La2Sc3N5 (Immm)

La2Sc3N5 was derived from Y2Sc3N5 (Immm; itself made from ScN by substitution) by replacing Y by La.

PBEsol: plane-wave DFT (VASP), gave the structure
PET-OMAD-S: machine-learned potential, relaxed for itself

Computing times, on virtual CPUs of a shared server
Method | k-points | One run
PBEsol (VASP) | 9×9×9 | 3.8 min on 8 CPUs
PET-OMAD-S | n/a | under 1 s on 1 CPU
One run is the wall time to compute the 10-atom cell from scratch, at fixed geometry with those k-points, plus any analysis of its bands, orbitals and charges, which differs between methods.

A machine-learned potential finds that this structure, once disturbed, distorts and gains at least 20 meV per atom. The density of states is a broadened average over interpolated bands, and can be 20% or more from the value at the Fermi level itself.

data_La2Sc3N5
_symmetry_space_group_name_H-M 'Immm'
_symmetry_Int_Tables_number 71
_cell_length_a 3.324
_cell_length_b 4.694
_cell_length_c 17.499
_cell_angle_alpha 90
_cell_angle_beta 90
_cell_angle_gamma 90
loop_
_atom_site_label
_atom_site_fract_x
_atom_site_fract_y
_atom_site_fract_z
N1 0 0.5 0.0888
N2 0.5 0 0.1748
N3 0.5 0 0
Sc1 0 0 0.0883
Sc2 0 0 0.5
La1 0 0 0.3069

Property | PBEsol | PET-OMAD-S
Formation energy (eV/atom) | −1.669 | −1.605
Volume per atom (Å³) | 13.65 | 13.65
Bulk modulus (GPa) | n/a | 142
Density of states at E_F (states/eV per atom) | 0.09 | n/a

It has no band gap in PBEsol.

At 0 K, PET-OMAD-S finds it unstable, with imaginary vibration at the zone centre (down to 56i cm⁻¹).